Relaxed structures: Ti5Ga2Sn

In Ti5Ga2Sn, one Sn atom in 4 was replaced by Al or In. All runs used one cell of 32 atoms, in which the atoms and the lattice relaxed.

Al substituting for Sn in Ti5Ga2Sn (Fmmm), 1 in 4, relaxed in r2SCAN:
{"group": "C222", "cell": {"a": 9.7, "b": 11.528, "c": 9.737}, "sites": [["Al", "2c", 0, 0.5, 0.5], ["Ga", "4k", 0.25, 0.25, 0.1153], ["Ga", "4k", 0.25, 0.25, 0.3877], ["Ga", "8l", 0.1076, 0.2482, 0.7494], ["Sn", "2a", 0, 0, 0], ["Sn", "2b", 0, 0.5, 0], ["Sn", "2d", 0, 0, 0.5], ["Ti", "4g", 0, 0.2501, 0], ["Ti", "4h", 0, 0.2537, 0.5], ["Ti", "8l", 0.0972, 0.407, 0.2561], ["Ti", "8l", 0.1, 0.093, 0.25], ["Ti", "8l", 0.2443, 0.4004, 0.5888], ["Ti", "8l", 0.2499, 0.3973, 0.9108]]}

Al substituting for Sn in Ti5Ga2Sn (Fmmm), 1 in 4, relaxed in PBEsol:
{"group": "C222", "cell": {"a": 9.636, "b": 11.416, "c": 9.665}, "sites": [["Al", "2c", 0, 0.5, 0.5], ["Ga", "4k", 0.25, 0.25, 0.1127], ["Ga", "4k", 0.25, 0.25, 0.3903], ["Ga", "8l", 0.1087, 0.2481, 0.7494], ["Sn", "2a", 0, 0, 0], ["Sn", "2b", 0, 0.5, 0], ["Sn", "2d", 0, 0, 0.5], ["Ti", "4g", 0, 0.2502, 0], ["Ti", "4h", 0, 0.2538, 0.5], ["Ti", "8l", 0.0946, 0.4055, 0.2555], ["Ti", "8l", 0.0976, 0.0945, 0.25], ["Ti", "8l", 0.2444, 0.4036, 0.5924], ["Ti", "8l", 0.2497, 0.4005, 0.9075]]}

Al substituting for Sn in Ti5Ga2Sn (Fmmm), 1 in 4, relaxed in HSE06:
{"group": "C222", "cell": {"a": 9.697, "b": 11.393, "c": 9.784}, "sites": [["Al", "2c", 0, 0.5, 0.5], ["Ga", "4k", 0.25, 0.25, 0.118], ["Ga", "4k", 0.25, 0.25, 0.3844], ["Ga", "8l", 0.103, 0.2478, 0.7494], ["Sn", "2a", 0, 0, 0], ["Sn", "2b", 0, 0.5, 0], ["Sn", "2d", 0, 0, 0.5], ["Ti", "4g", 0, 0.25, 0], ["Ti", "4h", 0, 0.2538, 0.5], ["Ti", "8l", 0.1047, 0.4141, 0.2571], ["Ti", "8l", 0.1072, 0.0858, 0.2503], ["Ti", "8l", 0.2451, 0.3958, 0.5835], ["Ti", "8l", 0.2499, 0.1059, 0.9154]]}

In substituting for Sn in Ti5Ga2Sn (Fmmm), 1 in 4, relaxed in r2SCAN:
{"group": "C222", "cell": {"a": 9.73, "b": 11.599, "c": 9.746}, "sites": [["Ga", "4k", 0.25, 0.25, 0.1113], ["Ga", "4k", 0.25, 0.25, 0.3894], ["Ga", "8l", 0.1089, 0.2504, 0.7498], ["In", "2c", 0, 0.5, 0.5], ["Sn", "2a", 0, 0, 0], ["Sn", "2b", 0, 0.5, 0], ["Sn", "2d", 0, 0, 0.5], ["Ti", "4g", 0, 0.25, 0], ["Ti", "4h", 0, 0.2499, 0.5], ["Ti", "8l", 0.0961, 0.0969, 0.2496], ["Ti", "8l", 0.0968, 0.4034, 0.2496], ["Ti", "8l", 0.2497, 0.0992, 0.5935], ["Ti", "8l", 0.2498, 0.0997, 0.9073]]}

In substituting for Sn in Ti5Ga2Sn (Fmmm), 1 in 4, relaxed in PBEsol:
{"group": "C222", "cell": {"a": 9.659, "b": 11.488, "c": 9.674}, "sites": [["Ga", "4k", 0.25, 0.25, 0.1102], ["Ga", "4k", 0.25, 0.25, 0.3905], ["Ga", "8l", 0.1088, 0.2503, 0.7497], ["In", "2c", 0, 0.5, 0.5], ["Sn", "2a", 0, 0, 0], ["Sn", "2b", 0, 0.5, 0], ["Sn", "2d", 0, 0, 0.5], ["Ti", "4g", 0, 0.25, 0], ["Ti", "4h", 0, 0.25, 0.5], ["Ti", "8l", 0.0954, 0.0968, 0.2497], ["Ti", "8l", 0.096, 0.4035, 0.2496], ["Ti", "8l", 0.2498, 0.0977, 0.5945], ["Ti", "8l", 0.2498, 0.0983, 0.9062]]}

In substituting for Sn in Ti5Ga2Sn (Fmmm), 1 in 4, relaxed in HSE06:
{"group": "C222", "cell": {"a": 9.736, "b": 11.429, "c": 9.805}, "sites": [["Ga", "4k", 0.25, 0.25, 0.1166], ["Ga", "4k", 0.25, 0.25, 0.3845], ["Ga", "8l", 0.1017, 0.2505, 0.7499], ["In", "2c", 0, 0.5, 0.5], ["Sn", "2a", 0, 0, 0], ["Sn", "2b", 0, 0.5, 0], ["Sn", "2d", 0, 0, 0.5], ["Ti", "4g", 0, 0.2501, 0], ["Ti", "4h", 0, 0.2498, 0.5], ["Ti", "8l", 0.1068, 0.0869, 0.2499], ["Ti", "8l", 0.1078, 0.4138, 0.2501], ["Ti", "8l", 0.2494, 0.1057, 0.5856], ["Ti", "8l", 0.2497, 0.1058, 0.9153]]}
